Relaxed structures: GeSiCSn

In GeSiCSn, every Si atom was replaced by Ta or Pb. Each began in the structure of GeSiCSn, and the atoms and the lattice relaxed within its symmetry.

GeSiCSn (Pmm2), unstable to distortion according to a learned potential, relaxed in PBEsol (GPAW):
{"group": "Pmm2", "cell": {"a": 3.145, "b": 4.027, "c": 5.679}, "sites": [["C", "1c", 0.5, 0, 0.2293], ["Ge", "1b", 0, 0.5, 0.8135], ["Si", "1a", 0, 0, 0.0492], ["Sn", "1d", 0.5, 0.5, 0.4081]]}
